Computed properties of Sc2MnFeO6 (Fm-3m)

Sc2MnFeO6 was derived from La2MnNiO6 (Fm-3m) by replacing Ni by Fe, then replacing La by Sc.

VASP relaxed the cell in PBE, with PBE PAW potentials (O, Sc_sv, Mn_pv, Fe), a 520 eV cutoff, Gaussian smearing of 0.1 eV. That geometry also served for PBE+U (GPAW; U = 4.0 eV on Fe 3d, U = 3.9 eV on Mn 3d). A copy was also relaxed with the machine-learned potential PET-OMat-S.

Computing times, on virtual CPUs of a shared server
Method | k-points | One run
PBE (VASP) | 7×7×7 | not given
PBE+U (GPAW) | 7×7×7 | 5 min on 2 CPUs
r2SCAN (VASP) | 7×7×7 | not given
PET-OMat-S | n/a | under 1 s on 1 CPU
One run is the wall time to compute the 10-atom cell from scratch, at fixed geometry with those k-points, plus any analysis of its bands, orbitals and charges, which differs between methods.

A machine-learned potential finds that this structure, once disturbed, distorts and gains at least 629 meV per atom. The density of states is a broadened average over interpolated bands, and can be 20% or more from the value at the Fermi level itself. PBE often misses the gap of magnetic compounds like this one. The formation energy's elemental references include antiferromagnetic fcc Mn. Bulk Sc2MnFeO6 was computed with parallel spins. At its relaxed geometry under PBE, one antiparallel start ends about 140 meV per magnetic atom higher, and no other order was tried.

The crystal is cubic (Fm-3m). Its primitive cell in POSCAR format:
Sc2MnFeO6
1.0
0 3.7159 3.7159
3.7159 0 3.7159
3.7159 3.7159 0
O Mn Fe Sc
6 1 1 2
Direct
0.7504 0.7504 0.2496
0.2496 0.7504 0.2496
0.7504 0.2496 0.2496
0.2496 0.2496 0.7504
0.7504 0.2496 0.7504
0.2496 0.7504 0.7504
0.5 0.5 0.5
0 0 0
0.25 0.25 0.25
0.75 0.75 0.75

Method | Formation energy (eV/atom) | Spin moment per atom (μB) | Volume per atom (Å³) | Density of states at E_F (states/eV per atom)
PBE | −1.961 | 0.51 | 10.26 | 0.47
PBE+U | n/a | 0.74 | n/a | 0.38
PET-OMat-S | n/a | n/a | 10.58 | n/a

It has no band gap in PBE, and the states at the Fermi level are mainly Fe d and Sc d.

At 0 K, PET-OMat-S finds it unstable, with imaginary vibration at the zone centre (down to 368i cm⁻¹).